Computed properties of Mg2Br3Cl (Cm)

This crystal was derived from MgBr2 (P-3m1) by replacing 25% of the Br by Cl in an ordered pattern.

How was it computed?
VASP relaxed the cell in PBE+D3(BJ), with PBE PAW potentials (Mg, Cl, Br), a 370 eV cutoff, Gaussian smearing of 0.02 eV. That geometry also served for the hybrid HSE06@PBE (GPAW).

Computing times, on virtual CPUs of a shared server
Method | k-points | One run
PBE+D3(BJ) (VASP) | 7×7×7 | not given
HSE06@PBE (GPAW) | 4×4×4 | 8.4 min on 2 CPUs
One run is the wall time to compute the 6-atom cell from scratch, at fixed geometry with those k-points, plus any analysis of its bands, orbitals and charges, which differs between methods.

Where are the atoms?
data_Mg2Br3Cl
_symmetry_space_group_name_H-M 'Cm'
_symmetry_Int_Tables_number 8
_cell_length_a 13.994
_cell_length_b 3.768
_cell_length_c 6.516
_cell_angle_alpha 90
_cell_angle_beta 117.68
_cell_angle_gamma 90
loop_
_atom_site_label
_atom_site_fract_x
_atom_site_fract_y
_atom_site_fract_z
Mg1 0.0031 0 0.0063
Mg2 0.5029 0 0.4995
Cl1 0.6097 0 0.2761
Br1 0.1256 0 0.7921
Br2 0.8788 0 0.2138
Br3 0.38 0 0.7122

What does the calculation predict?
Property | Method and value
Band gap (eV) | PBE+D3(BJ) gives 4.59, HSE06@PBE gives 5.78
Volume per atom (Å³) | PBE+D3(BJ) gives 25.36
Mean static permittivity | PBE+D3(BJ) gives 6.0
Bulk modulus (GPa) | PBE+D3(BJ) gives 20
Harmonic-mean electron mass (m_e) | PBE+D3(BJ) gives 0.307
Long-wavelength refractive index | PBE+D3(BJ) gives 1.81
Shear modulus (GPa) | PBE+D3(BJ) gives 12

In PBE+D3(BJ) the gap is direct in this ordered cell; the valence edge is mainly Br p; the conduction edge is mainly Mg s and Br s.

What is known of its stability?
At 0 K, PBE+D3(BJ) finds no imaginary vibration at the zone centre. Its PBE+D3(BJ) energy of mixing from MgBr2 and MgCl2 in the P-3m1 structure is +6 meV/atom.